CoPd4In5 (P4/mmm)

This crystal was built from CoPd4Al5 (P4/mmm) by replacing Al by In.

How was it computed?
VASP relaxed the cell in PBEsol, with PBE PAW potentials (Co, Pd, In_d), a 450 eV cutoff, Gaussian smearing of 0.1 eV. That geometry also served for r2SCAN (GPAW) and MS-B86bl (VASP). A copy was also relaxed with the machine-learned potential MACE-MPA-0.

Computing times, on virtual CPUs of a shared Intel Xeon server
Method | k-points | One run
PBEsol (VASP) | 10×10×2 | not given
r2SCAN (GPAW) | 10×10×2 | 12 min on 8 CPUs
MS-B86bl (VASP) | 10×10×2 | not given
MACE-MPA-0 | n/a | under 1 s on 1 CPU
PBEsol+DMFT (w2dynamics) | 12×12×2 | not given
One run is the wall time to compute the 10-atom cell from scratch, at fixed geometry with those k-points, plus any analysis of its bands, orbitals and charges, which differs between methods. DMFT's k-points and times are for primitive cells, which can have fewer atoms, and one run covers its bands and all the iterations of its loop.

MS-B86bl is a meta-GGA “made simple”, meant for molecules on metals. The density of states is a broadened average over interpolated bands, and can be 20% or more from the value at the Fermi level itself. The spins were started parallel, and another order may lie lower.

Where are the atoms?
{"space_group": "P4/mmm (No. 123)", "abc_angstrom": [3.177, 3.177, 16.477], "angles": [90, 90, 90], "sites": [["In", "1d", 0.5, 0.5, 0.5], ["In", "2h", 0.5, 0.5, 0.091], ["In", "2h", 0.5, 0.5, 0.2953], ["Co", "1a", 0, 0, 0], ["Pd", "2g", 0, 0, 0.1925], ["Pd", "2g", 0, 0, 0.3978]]}

What is known of its stability?
At 0 K, MACE-MPA-0 finds no imaginary vibration in a supercell of 40 atoms.

What does the calculation predict?
Property | Method and value
Formation energy (eV/atom) | PBEsol gives −0.398, MACE-MPA-0 gives −0.377
Spin moment per atom (μB) | PBEsol gives 0.05, r2SCAN gives 0.11, MS-B86bl gives 0.11
Volume per atom (Å³) | PBEsol gives 16.64, MACE-MPA-0 gives 17.31
Bulk modulus (GPa) | MACE-MPA-0 gives 112
Density of states at E_F (states/eV per atom) | PBEsol gives 0.40, r2SCAN gives 0.34, MS-B86bl gives 0.35

It has no band gap in PBEsol, and the states at the Fermi level are mainly Co d and Pd d. Dynamical mean-field theory (PBEsol+DMFT in w2dynamics; U = 7.3 eV and J = 0.88 eV on Co d) describes the paramagnet at 600 K. Such results depend on U and J. The paramagnet is a Fermi liquid. It has a mass enhancement of 1.4 and no large unscreened d moment.